Magnetic moments of Zr9Mn7Tl2In12 (Fm-3m)

The starting structure is that of Zr9Co7In14 (Fm-3m), with Co replaced by Mn, and the In on one of its sites replaced by Tl.

VASP relaxed the atoms and the lattice in PBE, with PBE PAW potentials (Mn_pv, Zr_sv, In_d, Tl_d), a 520 eV cutoff, Gaussian smearing of 0.1 eV and 4×4×4 k-points along the computed cell's own vectors. The spins are collinear and spin–orbit coupling is left out, so no moment has an orbital part. An atom's moment is the part within a sphere round it, so the atoms' moments needn't add up to the cell's. In a test, such moments on V to Ni lay typically 0.2 to 0.4 μB from measured ordered moments.

Computing times, on virtual CPUs of a shared server
Method | k-points | Work | Runs | Total CPU time
PBE (VASP) | 4×4×4 | 1 cell of 30 atoms, relaxed | 4 | 19 h
A total includes any relaxation, mostly from another method's geometry, and further runs for band edges, spin states, other properties or references, whose cells and meshes can differ.

The PBE formation energy is against the pure elements, each relaxed by the same method, and has no fitted corrections. In a test on known compounds, such values lay typically 0.05 eV per atom from measured enthalpies, and over 0.18 in one case of ten. It doesn't show whether the crystal is stable against other compounds.

The crystal is cubic (Fm-3m). Its 30-atom cell in fractional coordinates:
a, b, c = 9.55, 9.55, 9.55 Å; α, β, γ = 60°, 60°, 60°
Mn 0.7777 0.7777 0.2223
Mn 0 0 0
Mn 0.2223 0.7777 0.2223
Mn 0.2223 0.7777 0.7777
Mn 0.2223 0.2223 0.7777
Mn 0.7777 0.2223 0.7777
Mn 0.7777 0.2223 0.2223
Zr 0.1209 0.6372 0.1209
Zr 0.3628 0.8791 0.8791
Zr 0.8791 0.8791 0.8791
Zr 0.6372 0.1209 0.1209
Zr 0.5 0.5 0.5
Zr 0.8791 0.8791 0.3628
Zr 0.1209 0.1209 0.1209
Zr 0.8791 0.3628 0.8791
Zr 0.1209 0.1209 0.6372
In 0.5 0.8412 0.1588
In 0.5 0.8412 0.5
In 0.5 0.1588 0.5
In 0.5 0.5 0.8412
In 0.1588 0.5 0.5
In 0.8412 0.1588 0.5
In 0.1588 0.8412 0.5
In 0.5 0.1588 0.8412
In 0.1588 0.5 0.8412
In 0.5 0.5 0.1588
In 0.8412 0.5 0.5
In 0.8412 0.5 0.1588
Tl 0.25 0.25 0.25
Tl 0.75 0.75 0.75

Spin moments in μB, in the same order of atoms:
PBE: 1.54 2.12 1.54 1.54 1.54 1.54 1.54 −0.25 −0.25 −0.25 −0.25 −0.24 −0.25 −0.25 −0.25 −0.25 −0.02 −0.02 −0.02 −0.02 −0.02 −0.02 −0.02 −0.02 −0.02 −0.02 −0.02 −0.02 0.00 0.00

Net spin moment of the 30-atom cell: PBE gives 8.20 μB
Formation energy: PBE gives −0.123 eV/atom
Volume: PBE gives 20.53 Å³ per atom

In PBE the state given has parallel spins, and no gap or one of under 0.1 eV. Its spins started with sizes of 4 μB on Mn. The crystal was first relaxed from a start with parallel spins, and two other patterns of signs were then tried at that geometry. Both ended with much the same moments as the first. An order that wasn't tried may lie lower. The relaxation kept the symmetry of the atoms and their starting spins. Any distortions of under 0.02 Å were then averaged out.